Relaxed structures: Hf2Ta2TiSe10

Biaxial strain was applied to Hf2Ta2TiSe10 in the (0001) plane. Positive strain is tensile. The atoms and the rest of the lattice relaxed, so that the only stress is the imposed one.

Hf2Ta2TiSe10 (P3m1), +0.5% biaxial strain in the (0001) plane, relaxed in PBE+D3(BJ) (VASP):
{"group": "P3m1", "cell": {"a": 3.576, "c": 30.177}, "sites": [["Hf", "1a", 0, 0, 0.2025], ["Hf", "1a", 0, 0, 0.7989], ["Se", "1b", "1/3", "2/3", 0.0541], ["Se", "1b", "1/3", "2/3", 0.257], ["Se", "1b", "1/3", "2/3", 0.4514], ["Se", "1b", "1/3", "2/3", 0.6504], ["Se", "1b", "1/3", "2/3", 0.8535], ["Se", "1c", "2/3", "1/3", 0.1478], ["Se", "1c", "2/3", "1/3", 0.3508], ["Se", "1c", "2/3", "1/3", 0.5436], ["Se", "1c", "2/3", "1/3", 0.7443], ["Se", "1c", "2/3", "1/3", 0.9473], ["Ta", "1a", 0, 0, 0.0007], ["Ta", "1a", 0, 0, 0.5969], ["Ti", "1a", 0, 0, 0.4009]]}

Hf2Ta2TiSe10 (P3m1), +1% biaxial strain in the (0001) plane, relaxed in PBE+D3(BJ) (VASP):
{"group": "P3m1", "cell": {"a": 3.593, "c": 30.108}, "sites": [["Hf", "1a", 0, 0, 0.2026], ["Hf", "1a", 0, 0, 0.7989], ["Se", "1b", "1/3", "2/3", 0.054], ["Se", "1b", "1/3", "2/3", 0.2568], ["Se", "1b", "1/3", "2/3", 0.4512], ["Se", "1b", "1/3", "2/3", 0.6502], ["Se", "1b", "1/3", "2/3", 0.8533], ["Se", "1c", "2/3", "1/3", 0.148], ["Se", "1c", "2/3", "1/3", 0.3509], ["Se", "1c", "2/3", "1/3", 0.5437], ["Se", "1c", "2/3", "1/3", 0.7445], ["Se", "1c", "2/3", "1/3", 0.9475], ["Ta", "1a", 0, 0, 0.0007], ["Ta", "1a", 0, 0, 0.5969], ["Ti", "1a", 0, 0, 0.4009]]}

Hf2Ta2TiSe10 (P3m1), +1.5% biaxial strain in the (0001) plane, relaxed in PBE+D3(BJ) (VASP):
{"group": "P3m1", "cell": {"a": 3.611, "c": 30.039}, "sites": [["Hf", "1a", 0, 0, 0.2026], ["Hf", "1a", 0, 0, 0.7988], ["Se", "1b", "1/3", "2/3", 0.0538], ["Se", "1b", "1/3", "2/3", 0.2567], ["Se", "1b", "1/3", "2/3", 0.4512], ["Se", "1b", "1/3", "2/3", 0.6501], ["Se", "1b", "1/3", "2/3", 0.8531], ["Se", "1c", "2/3", "1/3", 0.1482], ["Se", "1c", "2/3", "1/3", 0.351], ["Se", "1c", "2/3", "1/3", 0.5438], ["Se", "1c", "2/3", "1/3", 0.7446], ["Se", "1c", "2/3", "1/3", 0.9476], ["Ta", "1a", 0, 0, 0.0007], ["Ta", "1a", 0, 0, 0.5969], ["Ti", "1a", 0, 0, 0.4009]]}

Hf2Ta2TiSe10 (P3m1), +1.5% biaxial strain in the (0001) plane, other dimensions held, relaxed in PBE+D3(BJ) (VASP):
{"group": "P3m1", "cell": {"a": 3.611, "c": 30.244}, "sites": [["Hf", "1a", 0, 0, 0.2026], ["Hf", "1a", 0, 0, 0.7988], ["Se", "1b", "1/3", "2/3", 0.0535], ["Se", "1b", "1/3", "2/3", 0.2564], ["Se", "1b", "1/3", "2/3", 0.4509], ["Se", "1b", "1/3", "2/3", 0.6498], ["Se", "1b", "1/3", "2/3", 0.8528], ["Se", "1c", "2/3", "1/3", 0.1485], ["Se", "1c", "2/3", "1/3", 0.3514], ["Se", "1c", "2/3", "1/3", 0.5441], ["Se", "1c", "2/3", "1/3", 0.7449], ["Se", "1c", "2/3", "1/3", 0.9479], ["Ta", "1a", 0, 0, 0.0007], ["Ta", "1a", 0, 0, 0.5969], ["Ti", "1a", 0, 0, 0.401]]}
